Crystal record: Er4NiBiSb8 (C2/m)

The starting structure is that of Pr4MnSb9 (C2/m), with Pr replaced by Er, Mn replaced by Ni, and the Sb on one of its sites replaced by Bi.

VASP relaxed the atoms and the lattice in PBE, with PBE PAW potentials (Ni_pv, Sb, Er_3, Bi), a 520 eV cutoff, Gaussian smearing of 0.1 eV and 6×6×2 k-points along the computed cell's own vectors. The spins are collinear and spin–orbit coupling is left out, so no moment has an orbital part. An atom's moment is the part within a sphere round it, so the atoms' moments needn't add up to the cell's.

Computing times, on virtual CPUs of a shared Intel Xeon server
Method | k-points | Work | Runs | Total CPU time
PBE (VASP) | 6×6×2 | 1 cell of 28 atoms, relaxed | 5 | 20 h
A total includes any relaxation, mostly from another method's geometry, and further runs for band edges, spin states, other properties or references, whose cells and meshes can differ.

The 4f electrons of Er are frozen in the core, as in Er³⁺, so no computed moment includes theirs. By Hund's rules the free ion has 9 μB, from spin and orbit together, and a crystal's field can lower that. The PBE formation energy is against the pure elements, each relaxed by the same method, and has no fitted corrections. In a test on known compounds, such values lay typically 0.05 eV per atom from measured enthalpies, and over 0.18 in one case of ten. It doesn't show whether the crystal is stable against other compounds.

The crystal is monoclinic, C2/m (No. 12), with a = 23.690 Å, b = 4.106 Å, c = 15.341 Å, β = 98.8°. These and the sites are of the conventional cell, and the computed one has 28 atoms.

Element | Site | Position | Spin moment in PBE, without the 4f electrons of Er (μB)
Ni | 4i | 0.2607, 0, 0.1110 | 0.00
Sb | 4i | 0.0758, 0, 0.6213 | 0.00
Sb | 2d | 0, 1/2, 1/2 | 0.00
Sb | 4i | 0.1898, 0, 0.3362 | 0.00
Sb | 4i | 0.4070, 0, 0.0180 | 0.00
Sb | 2a | 0, 0, 0 | 0.00
Sb | 4i | 0.3478, 0, 0.2553 | 0.00
Sb | 4i | 0.3382, 0, 0.5336 | 0.00
Sb | 4i | 0.8043, 0, 0.0393 | 0.00
Sb | 4i | 0.5382, 0, 0.2380 | 0.00
Er | 4i | 0.0643, 0, 0.3922 | 0.00
Er | 4i | 0.0591, 0, 0.8211 | 0.00
Er | 4i | 0.1078, 0, 0.1447 | 0.00
Er | 4i | 0.2077, 0, 0.6144 | 0.00
Bi | 4i | 0.7156, 0, 0.1891 | 0.00

Property | Method and value
Net spin moment of the 28-atom cell, without the 4f electrons of Er | PBE gives 0.00 μB
Formation energy | PBE gives −0.591 eV/atom
Volume | PBE gives 26.34 Å³ per atom

In PBE the state given has no atom with a moment of 0.1 μB or more, and no gap or one of under 0.1 eV. Its spins started with sizes of 1.5 μB on Ni. The crystal was first relaxed from a start with parallel spins, and one other pattern of signs was then tried at that geometry. That ended with much the same moments as the first. An order that wasn't tried may lie lower. The relaxation kept the symmetry of the atoms and their starting spins. Any distortions of under 0.02 Å were then averaged out.